Relaxed structures: ThTa2O7

In ThTa2O7, one O atom in 28 (site 1 of 7) was replaced by N or F. All runs used one cell of 40 atoms, in which the atoms and the lattice relaxed.

ThTa2O7 (C2/m), relaxed in r2SCAN:
{"group": "C2/m", "cell": {"a": 15.494, "b": 3.886, "c": 8.352, "beta": 96.04}, "sites": [["O", "4i", 0.0125, 0.5, 0.6413], ["O", "4i", 0.0565, 0.5, 0.1085], ["O", "4i", 0.0856, 0, 0.8893], ["O", "4i", 0.1068, 0, 0.4345], ["O", "4i", 0.1673, 0.5, 0.6927], ["O", "4i", 0.1949, 0.5, 0.9974], ["O", "4i", 0.1969, 0.5, 0.3351], ["Ta", "4i", 0.0711, 0.5, 0.8666], ["Ta", "4i", 0.1081, 0.5, 0.4801], ["Th", "4i", 0.1878, 0, 0.1672]]}

ThTa2O7 (C2/m), relaxed in PBEsol:
{"group": "C2/m", "cell": {"a": 15.413, "b": 3.879, "c": 8.308, "beta": 95.96}, "sites": [["O", "4i", 0.0128, 0.5, 0.6409], ["O", "4i", 0.0568, 0.5, 0.1093], ["O", "4i", 0.0863, 0, 0.8908], ["O", "4i", 0.1071, 0, 0.4309], ["O", "4i", 0.1679, 0.5, 0.6925], ["O", "4i", 0.1956, 0.5, 0.9978], ["O", "4i", 0.1981, 0.5, 0.333], ["Ta", "4i", 0.0719, 0.5, 0.8667], ["Ta", "4i", 0.1086, 0.5, 0.4785], ["Th", "4i", 0.1872, 0, 0.1662]]}

N substituting for O (site 1 of 7) in ThTa2O7 (C2/m), 1 in 28, spin-polarized, relaxed in r2SCAN:
40
Lattice="0.0026 -7.8137 0.0032 7.7589 -1.956 0.0198 -0.8581 3.9037 8.308" pbc="T T T"
O 4.744 -7.805 0.02
O 4.766 -3.919 0.037
O 6.298 -1.956 0.765
O 0.756 -6.13 0.89
O 0.755 -1.667 0.881
Ta 6.533 -7.822 1.12
O 6.369 -5.862 1.123
Ta 6.551 -3.904 1.128
Th 2.726 -7.811 1.382
Th 2.825 -3.916 1.43
O 4.892 -7.877 2.558
O 4.915 -3.843 2.57
O 2.744 -5.869 2.787
O 2.731 -1.952 2.773
O 7.253 -7.859 2.993
O 7.267 -3.879 3
O 1.29 -3.912 3.61
O 1.276 -0.002 3.663
Ta 1.238 -5.865 3.991
Ta 1.262 -1.953 4.008
Ta 5.652 -3.907 4.339
Ta 5.625 0 4.315
O 5.547 -5.862 4.623
O 5.644 -1.956 4.722
O -0.37 -2.077 5.339
O -0.388 2.079 5.327
O 4.158 -3.912 5.563
O 4.165 -0.002 5.571
O 2.007 -1.911 5.76
O 1.977 1.903 5.752
Th 4.172 -1.958 6.938
Th 4.039 1.951 6.92
Ta 0.367 -1.983 7.214
Ta 0.337 1.974 7.201
O 0.687 -3.912 7.306
O 6.164 -3.606 7.454
O 6.16 -0.328 7.453
N 0.595 0 7.486
O 2.177 -1.934 8.314
O 2.169 1.923 8.298

N substituting for O (site 1 of 7) in ThTa2O7 (C2/m), 1 in 28, spin-polarized, relaxed in PBEsol:
40
Lattice="0.0034 -7.7923 0.0033 7.7301 -1.9515 0.0218 -0.853 3.893 8.2581" pbc="T T T"
O 3.039 -5.821 0.016
O 4.744 -3.904 0.029
O 6.277 -1.951 0.727
O 0.757 -6.117 0.892
O 0.753 -1.656 0.883
Ta 6.5 -7.801 1.11
O 6.324 -5.847 1.127
Ta 6.518 -3.895 1.119
Th 2.706 -7.79 1.364
Th 2.81 -3.906 1.416
O 4.868 -7.861 2.542
O 4.892 -3.826 2.555
O 2.739 -1.946 2.743
O 2.753 -5.854 2.759
O 7.219 -7.846 2.98
O 7.234 -3.865 2.988
O 1.288 -3.902 3.551
O 1.277 -0.003 3.614
Ta 1.239 -5.849 3.951
Ta 1.264 -1.949 3.971
Ta 5.627 -3.895 4.327
Ta 5.597 -0.001 4.302
O 5.511 -5.846 4.626
O 5.624 -1.951 4.721
O -0.362 -2.086 5.308
O -0.382 2.088 5.294
O 4.127 -3.897 5.544
O 4.133 -0.007 5.553
O 2.007 -1.906 5.726
O 1.976 1.896 5.715
Th 4.166 -1.953 6.905
Th 4.024 1.944 6.877
Ta 0.382 -1.965 7.174
Ta 0.348 1.958 7.161
O 0.705 -3.902 7.284
O 6.145 -3.559 7.408
O 6.139 -0.367 7.407
N 0.605 0 7.467
O 3.867 -3.896 8.27
O 2.171 1.916 8.256

F substituting for O (site 1 of 7) in ThTa2O7 (C2/m), 1 in 28, relaxed in r2SCAN:
40
Lattice="0.0007 -7.8286 0.0019 7.7413 -1.9578 0.0303 -0.8436 3.9124 8.322" pbc="T T T"
O 4.71 -7.861 0.057
O 4.72 -3.884 0.052
O 0.765 -5.507 0.825
O 0.751 -2.316 0.828
O 6.209 -5.877 0.886
Ta 6.541 -7.813 1.13
Ta 6.513 -3.927 1.124
O 6.418 -1.956 1.083
Th 2.875 -7.835 1.46
Th 2.764 -3.91 1.471
O 4.91 -7.823 2.595
O 4.882 -3.922 2.599
O 2.743 -5.9 2.757
O 2.742 -1.93 2.764
O 7.288 -7.823 3.004
O 7.271 -3.924 3.002
O 1.371 -3.914 3.665
O 1.321 -0.002 3.704
Ta 1.272 -5.873 4.026
Ta 1.248 -1.957 4.015
Ta 5.633 -3.915 4.354
Ta 5.657 -0.002 4.363
O 5.559 -5.875 4.705
O 5.63 -1.956 4.726
O -0.356 -2.02 5.344
O -0.343 2.019 5.344
O 4.16 -3.896 5.601
O 4.154 -0.021 5.585
O 1.99 -1.984 5.795
O 2.009 1.98 5.795
Th 4.1 -1.949 6.953
F 0.453 -0.002 7.032
Th 4.17 1.947 6.951
Ta 0.372 -2.045 7.22
Ta 0.382 2.041 7.228
O 6.124 -4.107 7.465
O 0.547 -3.915 7.526
O 6.124 0.181 7.456
O 2.152 -1.923 8.294
O 2.139 1.917 8.301

F substituting for O (site 1 of 7) in ThTa2O7 (C2/m), 1 in 28, relaxed in PBEsol:
40
Lattice="0.0011 -7.8139 0.0015 7.7087 -1.9546 0.0344 -0.8355 3.9055 8.2724" pbc="T T T"
O 4.689 -3.88 0.045
O 4.685 -7.843 0.052
O 0.759 -5.461 0.82
O 0.747 -2.347 0.822
O 6.166 -5.866 0.871
Ta 6.504 -7.8 1.123
Ta 6.475 -3.923 1.117
O 6.372 -1.952 1.076
Th 2.863 -7.82 1.448
Th 2.748 -3.903 1.457
O 4.887 -7.805 2.584
O 4.859 -3.917 2.586
O 2.751 -5.885 2.726
O 2.75 -1.93 2.735
O 7.258 -7.821 2.99
O 7.241 -3.905 2.986
O 1.371 -3.907 3.623
O 1.337 -0.002 3.656
Ta 1.279 -5.862 3.992
Ta 1.254 -1.955 3.979
Ta 5.606 -3.908 4.345
Ta 5.63 -0.002 4.355
O 5.532 -5.863 4.701
O 5.6 -1.953 4.735
O -0.345 -2.022 5.308
O -0.332 2.023 5.311
O 4.128 -3.891 5.585
O 4.123 -0.018 5.57
O 1.992 -1.982 5.763
O 2.012 1.978 5.767
Th 4.088 -1.945 6.917
Th 4.165 1.944 6.923
F 0.461 -0.002 6.965
Ta 0.384 -2.039 7.181
Ta 0.395 2.034 7.19
O 6.101 -4.117 7.417
O 6.101 0.197 7.412
O 0.554 -3.907 7.509
O 2.153 -1.923 8.256
O 2.145 1.919 8.265
